Relaxed structures: Fe

Biaxial strain was applied to pure Fe in the (110) plane. Positive strain is tensile. The atoms and the rest of the lattice relaxed, so that the only stress is the imposed one.

Fe (I4/mmm), -1.2% biaxial strain in the (110) plane, spin-polarized, relaxed in PBE (VASP):
{"group": "Fmmm", "cell": {"a": 3.38, "b": 3.465, "c": 3.636}, "sites": [["Fe", "4a", 0, 0, 0]]}

Fe (I4/mmm), -2.4% biaxial strain in the (110) plane, spin-polarized, relaxed in PBE (VASP):
{"group": "Fmmm", "cell": {"a": 3.338, "b": 3.507, "c": 3.592}, "sites": [["Fe", "4a", 0, 0, 0]]}

Fe (I4/mmm), -3.6% biaxial strain in the (110) plane, spin-polarized, relaxed in PBE (VASP):
{"group": "I4/mmm", "cell": {"a": 2.508, "c": 3.297}, "sites": [["Fe", "2a", 0, 0, 0]]}

Fe (I4/mmm), -3.6% biaxial strain in the (110) plane, other dimensions held, spin-polarized, relaxed in PBE (VASP):
{"group": "Fmmm", "cell": {"a": 3.297, "b": 3.421, "c": 3.548}, "sites": [["Fe", "4a", 0, 0, 0]]}
